Relaxed structures from a DFT study of Li on Al's site in AlN (P63mc); neutral

They can include metastable forms, forms that only their symmetry keeps from distorting, and reference structures, such as a clean host or a free molecule. Many lattices were held, and may come from another functional.

A supercell with the defect (35 Al, 1 Li and 36 N atoms, net moment 2 μB), relaxed in r2SCAN:
72
Lattice="9.3154 0 0 4.6577 8.0673 0 0 0 9.952" pbc="T T T"
Al 3.11 1.804 0.021
Al 6.204 1.804 0.021
Al 4.657 4.482 0.01
Al 7.749 4.481 0.021
Al 10.88 4.481 0.021
Al 6.202 7.16 0.021
Al 9.315 7.171 0.006
Al 12.426 7.16 0.021
N 3.112 1.797 1.915
N 6.202 1.797 1.915
N 4.657 4.482 1.908
N 7.755 4.486 1.915
N 10.874 4.486 1.915
N 6.209 7.163 1.915
N 9.314 7.171 1.906
N 12.419 7.163 1.915
N 9.314 1.793 2.069
Al 1.577 0.882 2.491
Al 4.657 0.894 2.5
Al 7.736 0.882 2.491
Al 3.107 3.587 2.503
Al 6.206 3.588 2.503
Al 9.314 3.615 2.491
Al 4.657 6.271 2.503
Al 7.764 6.276 2.5
Al 10.865 6.276 2.5
N 1.556 0.894 4.398
N 4.657 0.894 4.395
N 7.758 0.894 4.398
N 3.107 3.587 4.396
N 6.207 3.587 4.396
N 9.314 3.591 4.398
N 4.657 6.272 4.396
N 7.764 6.276 4.395
N 10.865 6.276 4.395
Al 3.109 1.796 4.983
Al 6.205 1.796 4.984
Al 9.314 1.793 4.978
Al 4.657 4.482 4.991
Al 7.757 4.484 4.983
Al 10.872 4.484 4.984
Al 6.209 7.166 4.984
Al 9.314 7.171 4.99
Al 12.42 7.166 4.983
N 3.108 1.797 6.874
N 6.205 1.797 6.874
N 9.315 1.793 6.89
N 4.657 4.482 6.887
N 7.757 4.483 6.874
N 10.873 4.483 6.874
N 6.208 7.166 6.874
N 9.314 7.171 6.888
N 12.421 7.166 6.874
Al 1.556 0.894 7.469
Al 4.657 0.898 7.474
Al 7.757 0.894 7.47
Al 3.104 3.585 7.473
Al 6.21 3.585 7.473
Al 9.315 3.591 7.47
Al 4.657 6.276 7.473
Al 7.76 6.274 7.474
Al 10.869 6.274 7.474
N 1.68 0.822 9.337
N 7.634 0.823 9.337
N 9.314 3.733 9.338
N 4.657 0.899 9.372
N 3.109 3.588 9.373
N 6.205 3.588 9.373
N 4.657 6.27 9.373
N 7.76 6.274 9.372
N 10.869 6.273 9.372
Li 9.315 1.793 9.837

A supercell with the defect (95 Al, 1 Li and 96 N atoms, net moment 2 μB), relaxed in r2SCAN:
192
Lattice="12.4205 0 0 6.2102 10.7565 0 0 0 14.928" pbc="T T T"
Al 3.102 1.789 0.01
Al 6.207 1.801 0.012
Al 9.283 1.832 0.029
Al 4.654 4.48 0.009
Al 7.757 4.489 0.009
Al 10.867 4.498 0.009
Al 13.967 4.482 0.009
Al 6.214 7.162 0.01
Al 9.314 7.17 0.011
Al 12.419 7.17 0.005
Al 15.53 7.164 0.011
Al 17.094 9.812 0.028
Al 7.776 9.85 0.009
Al 10.867 9.859 0.005
Al 13.976 9.861 0.009
N 3.117 1.795 1.911
N 6.213 1.795 1.91
N 9.308 1.799 1.914
N 4.659 4.482 1.909
N 7.761 4.483 1.91
N 10.856 4.494 1.913
N 13.981 4.491 1.911
N 6.21 7.168 1.91
N 9.312 7.169 1.912
N 12.421 7.172 1.908
N 15.53 7.172 1.91
N 7.768 9.844 1.913
N 10.87 9.86 1.908
N 13.977 9.862 1.908
N 17.08 9.85 1.914
N 12.419 1.792 2.087
Al 1.589 0.873 2.482
Al 4.664 0.896 2.496
Al 7.757 0.897 2.502
Al 10.834 0.877 2.501
Al 3.107 3.587 2.497
Al 6.21 3.588 2.499
Al 9.314 3.595 2.505
Al 12.419 3.629 2.482
Al 4.659 6.273 2.499
Al 7.763 6.275 2.5
Al 10.866 6.283 2.498
Al 13.976 6.28 2.496
Al 6.218 8.958 2.505
Al 9.322 8.958 2.498
Al 12.422 8.964 2.494
Al 15.523 8.959 2.502
N 1.558 0.893 4.392
N 4.661 0.896 4.395
N 7.763 0.897 4.398
N 10.863 0.893 4.4
N 3.107 3.587 4.396
N 6.211 3.586 4.397
N 9.314 3.587 4.4
N 12.42 3.592 4.392
N 4.658 6.275 4.397
N 7.763 6.275 4.398
N 10.869 6.278 4.397
N 13.975 6.278 4.395
N 6.211 8.962 4.4
N 9.319 8.963 4.397
N 12.423 8.965 4.394
N 15.526 8.964 4.398
Al 3.11 1.795 4.983
Al 6.21 1.794 4.987
Al 9.311 1.796 4.99
Al 12.423 1.794 4.971
Al 4.658 4.482 4.986
Al 7.76 4.483 4.988
Al 10.865 4.486 4.984
Al 13.977 4.485 4.982
Al 6.21 7.168 4.988
Al 9.316 7.171 4.987
Al 12.422 7.173 4.985
Al 15.526 7.17 4.987
Al 7.765 9.856 4.985
Al 10.87 9.86 4.985
Al 13.972 9.86 4.987
Al 17.079 9.854 4.99
N 3.104 1.792 6.88
N 6.209 1.793 6.884
N 9.315 1.792 6.886
N 12.42 1.792 6.873
N 4.657 4.481 6.884
N 7.761 4.482 6.884
N 10.868 4.482 6.881
N 13.972 4.482 6.88
N 6.209 7.169 6.884
N 9.314 7.17 6.884
N 12.421 7.172 6.883
N 15.525 7.17 6.884
N 7.763 9.86 6.881
N 10.869 9.86 6.883
N 13.972 9.859 6.884
N 17.077 9.86 6.886
Al 1.551 0.897 7.47
Al 4.657 0.896 7.473
Al 7.761 0.895 7.473
Al 10.871 0.898 7.473
Al 3.104 3.585 7.472
Al 6.209 3.586 7.475
Al 9.315 3.588 7.471
Al 12.421 3.584 7.47
Al 4.657 6.273 7.475
Al 7.763 6.275 7.474
Al 10.869 6.276 7.473
Al 13.972 6.274 7.473
Al 6.212 8.962 7.471
Al 9.317 8.964 7.473
Al 12.42 8.963 7.475
Al 15.524 8.962 7.473
N 1.551 0.897 9.368
N 4.657 0.896 9.37
N 7.761 0.896 9.37
N 10.871 0.898 9.374
N 3.104 3.585 9.368
N 6.209 3.586 9.372
N 9.314 3.588 9.366
N 12.42 3.584 9.368
N 4.657 6.274 9.372
N 7.763 6.275 9.37
N 10.869 6.276 9.369
N 13.972 6.274 9.37
N 6.212 8.961 9.366
N 9.317 8.964 9.369
N 12.421 8.964 9.373
N 15.524 8.963 9.37
Al 9.312 1.796 9.95
Al 17.08 9.855 9.95
Al 3.103 1.792 9.962
Al 6.207 1.793 9.961
Al 12.425 1.796 9.967
Al 4.655 4.48 9.962
Al 7.761 4.482 9.961
Al 10.867 4.482 9.959
Al 13.971 4.48 9.962
Al 6.21 7.169 9.96
Al 9.315 7.171 9.961
Al 12.42 7.17 9.963
Al 15.524 7.168 9.961
Al 7.763 9.859 9.959
Al 10.866 9.86 9.963
Al 13.972 9.859 9.961
N 9.309 1.798 11.847
N 17.08 9.852 11.846
N 3.104 1.793 11.856
N 6.209 1.792 11.859
N 12.423 1.794 11.871
N 4.654 4.48 11.86
N 7.759 4.481 11.858
N 10.861 4.483 11.85
N 13.973 4.481 11.856
N 6.208 7.167 11.858
N 9.314 7.17 11.856
N 12.42 7.17 11.861
N 15.525 7.169 11.859
N 7.761 9.853 11.85
N 10.867 9.859 11.861
N 13.974 9.861 11.861
Al 7.762 0.898 12.443
Al 10.868 0.896 12.398
Al 6.208 3.586 12.448
Al 9.315 3.591 12.446
Al 4.656 6.272 12.448
Al 7.763 6.275 12.447
Al 6.214 8.961 12.445
Al 15.527 8.962 12.444
Al 1.555 0.887 12.472
Al 4.654 0.897 12.452
Al 3.1 3.583 12.453
Al 12.414 3.593 12.474
Al 10.866 6.274 12.452
Al 13.972 6.271 12.452
Al 9.314 8.962 12.452
Al 12.42 8.963 12.451
N 1.654 0.82 14.331
N 10.698 0.798 14.287
N 4.674 0.898 14.349
N 7.761 0.9 14.346
N 6.21 3.589 14.349
N 9.308 3.599 14.347
N 12.406 3.711 14.332
N 4.661 6.273 14.349
N 7.762 6.275 14.347
N 10.858 6.294 14.349
N 13.983 6.289 14.349
N 9.326 8.946 14.349
N 6.218 8.951 14.347
N 12.426 8.967 14.349
N 15.528 8.96 14.346
N 3.107 3.587 14.351
Li 12.511 1.848 14.798

A supercell with the defect (35 Al, 1 Li and 36 N atoms, net moment 2 μB), relaxed in HSE06 with r2SCAN's correction to the forces for the k-mesh:
72
Lattice="9.3133 0 0 4.6567 8.0656 0 0 0 9.9491" pbc="T T T"
Al 3.155 1.842 0.034
Al 4.66 4.482 0.005
Al 7.771 4.458 0.003
Al 10.857 4.492 0.002
Al 6.189 7.108 0.034
Al 9.318 7.167 0
Al 12.401 7.187 -0.001
N 3.102 1.798 1.916
N 6.193 1.793 1.905
N 4.653 4.48 1.906
N 7.749 4.483 1.907
N 10.869 4.486 1.91
N 6.2 7.164 1.915
N 9.305 7.168 1.904
N 12.41 7.155 1.911
N 9.311 1.787 2.129
Al 1.601 0.868 2.522
Al 4.659 0.894 2.495
Al 7.706 0.864 2.488
Al 3.103 3.598 2.502
Al 6.204 3.583 2.495
Al 9.313 3.644 2.494
Al 4.643 6.268 2.502
Al 7.763 6.269 2.496
Al 10.862 6.274 2.493
N 1.558 0.898 4.411
N 4.66 0.896 4.39
N 7.76 0.897 4.39
N 3.11 3.592 4.392
N 6.21 3.587 4.391
N 9.316 3.59 4.393
N 4.657 6.273 4.394
N 7.765 6.275 4.391
N 10.865 6.278 4.391
Al 3.119 1.803 4.978
Al 6.208 1.795 4.989
Al 9.303 1.796 4.989
Al 4.66 4.481 4.988
Al 7.757 4.48 4.987
Al 10.87 4.486 4.987
Al 6.208 7.155 4.98
Al 9.314 7.169 4.988
Al 12.416 7.167 4.989
N 3.112 1.798 6.866
N 6.208 1.791 6.876
N 9.308 1.792 6.891
N 4.659 4.479 6.883
N 7.758 4.478 6.875
N 10.871 4.481 6.871
N 6.207 7.16 6.87
N 9.31 7.167 6.885
N 12.417 7.165 6.875
Al 1.557 0.899 7.393
Al 4.662 0.898 7.472
Al 7.756 0.89 7.521
Al 3.105 3.591 7.467
Al 6.213 3.58 7.474
Al 9.322 3.593 7.497
Al 4.651 6.274 7.47
Al 7.763 6.267 7.47
Al 10.869 6.273 7.482
N 1.754 0.795 9.294
N 9.332 3.695 9.35
N 7.69 0.844 9.366
N 4.641 0.901 9.369
N 3.11 3.6 9.368
N 6.207 3.584 9.372
N 4.65 6.271 9.37
N 7.753 6.278 9.37
N 10.868 6.274 9.373
Li 9.189 1.843 9.801
Al 6.231 1.774 9.944

A supercell with the defect (35 Al, 1 Li and 36 N atoms, net moment 2 μB), relaxed in PBEsol with r2SCAN's correction to the forces for the k-mesh:
72
Lattice="9.3391 0 0 4.6695 8.0879 0 0 0 9.9644" pbc="T T T"
Al 3.128 1.82 0.032
Al 6.229 1.796 0.014
Al 4.673 4.495 0.01
Al 7.761 4.49 0.028
Al 10.922 4.496 0.03
Al 6.212 7.174 0.028
Al 9.339 7.19 0.007
Al 12.452 7.192 0.014
N 3.119 1.801 1.924
N 6.216 1.798 1.915
N 4.669 4.492 1.912
N 7.776 4.495 1.922
N 10.902 4.496 1.923
N 6.224 7.182 1.921
N 9.336 7.187 1.909
N 12.449 7.179 1.915
N 9.345 1.801 2.036
Al 1.567 0.897 2.495
Al 4.672 0.896 2.503
Al 7.776 0.895 2.478
Al 3.119 3.598 2.509
Al 6.224 3.594 2.504
Al 9.343 3.606 2.495
Al 4.667 6.29 2.504
Al 7.785 6.293 2.505
Al 10.895 6.294 2.503
N 1.568 0.898 4.411
N 4.674 0.898 4.401
N 7.781 0.898 4.398
N 3.121 3.601 4.405
N 6.228 3.599 4.403
N 9.344 3.606 4.411
N 4.674 6.291 4.402
N 7.789 6.294 4.404
N 10.896 6.296 4.402
Al 3.12 1.801 4.986
Al 6.225 1.799 4.986
Al 9.338 1.796 4.97
Al 4.673 4.495 4.997
Al 7.78 4.496 4.987
Al 10.902 4.498 4.987
Al 6.227 7.185 4.987
Al 9.341 7.19 4.996
Al 12.453 7.187 4.985
N 3.115 1.801 6.882
N 6.218 1.799 6.88
N 9.331 1.79 6.892
N 4.669 4.492 6.897
N 7.775 4.491 6.887
N 10.9 4.491 6.884
N 6.222 7.18 6.885
N 9.335 7.186 6.898
N 12.45 7.179 6.88
Al 1.558 0.899 7.46
Al 4.669 0.9 7.481
Al 7.77 0.89 7.492
Al 3.115 3.595 7.479
Al 6.226 3.591 7.48
Al 9.341 3.592 7.461
Al 4.667 6.292 7.48
Al 7.781 6.289 7.48
Al 10.896 6.289 7.48
N 1.707 0.827 9.34
N 7.665 0.831 9.348
N 9.351 3.761 9.341
N 4.662 0.902 9.384
N 3.123 3.602 9.385
N 6.224 3.596 9.385
N 4.669 6.29 9.385
N 7.782 6.292 9.385
N 10.894 6.285 9.383
Li 9.267 1.757 9.922
